Relaxed structures: Zn2STe

Films of Zn2STe with (11-20) faces were cut to different thicknesses. Each has the bulk's composition, and bare surfaces. Indices refer to the conventional cell of the ordered crystal (R3m). On the cubic axes of the simpler crystal in which S and Te aren't told apart, (11-20) is of the type {110}. The in-plane lattice was held at the bulk's, and all atoms relaxed.

The (11-20) surface of Zn2STe (R3m), 4.0 Å film, relaxed in PBEsol (VASP):
8
Lattice="7.0196 0.0002 0 -2.3329 6.6092 0 0 0 15.0234" pbc="T T F"
Te -0.988 5.66 6.088
S 3.694 2.348 6.568
Zn 3.397 0.175 7.181
Zn 5.608 3.383 7.226
Zn 6.774 0.079 7.798
Zn 2.231 3.48 7.842
S 2.528 5.653 8.456
Te 0.179 2.356 8.936

The (11-20) surface of Zn2STe (R3m), 6.1 Å film, relaxed in PBEsol (VASP):
12
Lattice="7.0196 0.0002 0 -2.3329 6.6092 0 0 0 17.0468" pbc="T T F"
Te -1.154 5.831 6.176
S 3.552 2.405 6.546
Zn 5.547 3.397 6.848
Zn 3.425 0.177 7.027
Te 0.169 2.381 8.523
Zn 2.643 3.256 8.523
S 2.49 5.673 8.523
Zn 4.759 6.379 8.523
Zn 3.425 0.177 10.02
Zn 5.547 3.397 10.199
S 3.552 2.405 10.501
Te -1.154 5.831 10.871

The (11-20) surface of Zn2STe (R3m), 8.1 Å film, relaxed in PBEsol (VASP):
16
Lattice="7.0196 0.0002 0 -2.3329 6.6092 0 0 0 19.0702" pbc="T T F"
Te -1.122 5.815 6.031
S 3.543 2.42 6.639
Zn 5.523 3.465 6.953
Zn 3.345 0.189 7.124
Zn 4.66 6.437 8.246
Zn 2.583 3.306 8.53
Te 0.107 2.404 8.632
S 2.452 5.707 8.552
Te -1.06 5.708 10.438
Zn 3.749 0.001 10.54
S 3.618 2.402 10.518
Zn 5.827 3.133 10.825
Zn 2.178 3.494 11.946
Zn 6.689 0.16 12.117
S 2.377 5.724 12.432
Te 0.045 2.511 13.039
